Relaxed structures: AlP

Films of AlP with (11-20) faces were cut to different thicknesses. Each has the bulk's composition, and bare surfaces. The in-plane lattice was held at the bulk's, and all atoms relaxed.

The (11-20) surface of AlP (P63mc), 9.7 Å film, relaxed in PBEsol:
20
Lattice="6.3392 0 0 0 6.6878 0 0 0 20.7223" pbc="T T F"
P 2.375 1.223 6.334
P 5.545 5.464 6.334
Al 0.216 0.74 6.97
Al 3.386 5.948 6.97
Al 3.084 2.191 8.362
P 5.482 2.243 8.415
P 2.312 4.445 8.415
Al 6.254 4.496 8.362
P 2.322 1.128 10.361
Al 6.268 1.126 10.361
Al 3.099 5.562 10.361
P 5.491 5.56 10.361
P 5.482 2.243 12.307
P 2.312 4.445 12.307
Al 3.084 2.191 12.36
Al 6.254 4.496 12.36
Al 0.216 0.74 13.752
Al 3.386 5.948 13.752
P 2.375 1.223 14.388
P 5.545 5.464 14.388

The (11-20) surface of AlP (P63mc), 13.5 Å film, relaxed in PBEsol:
28
Lattice="6.3392 0 0 0 6.6878 0 0 0 24.5835" pbc="T T F"
P 2.392 1.222 6.331
P 5.561 5.466 6.331
Al 0.232 0.742 6.97
Al 3.402 5.946 6.97
Al 3.107 2.198 8.352
P 5.503 2.239 8.425
P 2.333 4.449 8.425
Al 6.276 4.49 8.352
P 2.337 1.122 10.342
P 5.506 5.566 10.342
Al 6.292 1.118 10.374
Al 3.123 5.57 10.374
Al 3.117 2.217 12.292
P 5.495 2.239 12.292
P 2.325 4.449 12.292
Al 6.286 4.471 12.292
P 2.337 1.122 14.241
Al 6.292 1.118 14.21
Al 3.123 5.57 14.21
P 5.506 5.566 14.241
Al 3.107 2.198 16.232
P 5.503 2.239 16.159
P 2.333 4.449 16.159
Al 6.276 4.49 16.232
Al 0.232 0.742 17.613
Al 3.402 5.946 17.613
P 2.392 1.222 18.252
P 5.561 5.466 18.252

The (11-20) surface of AlP (P63mc), 17.4 Å film, relaxed in PBEsol:
36
Lattice="6.3392 0 0 0 6.6878 0 0 0 28.4447" pbc="T T F"
P 2.401 1.222 6.331
P 5.571 5.466 6.331
Al 0.242 0.742 6.971
Al 3.412 5.946 6.971
Al 3.117 2.198 8.351
P 5.513 2.238 8.426
P 2.343 4.449 8.426
Al 6.286 4.489 8.351
P 2.346 1.122 10.341
P 5.516 5.566 10.341
Al 6.302 1.119 10.377
Al 3.132 5.569 10.377
Al 3.131 2.223 12.283
P 5.508 2.234 12.3
P 2.338 4.453 12.3
Al 6.301 4.465 12.283
P 2.342 1.115 14.222
Al 6.307 1.112 14.222
Al 3.137 5.576 14.222
P 5.512 5.573 14.222
P 5.508 2.234 16.145
P 2.338 4.453 16.145
Al 3.131 2.223 16.162
Al 6.301 4.465 16.162
P 2.346 1.122 18.104
Al 6.302 1.119 18.068
Al 3.132 5.569 18.068
P 5.516 5.566 18.104
P 5.513 2.238 20.019
P 2.343 4.449 20.019
Al 3.117 2.198 20.094
Al 6.286 4.489 20.094
Al 0.242 0.742 21.473
Al 3.412 5.946 21.473
P 2.401 1.222 22.114
P 5.571 5.466 22.114
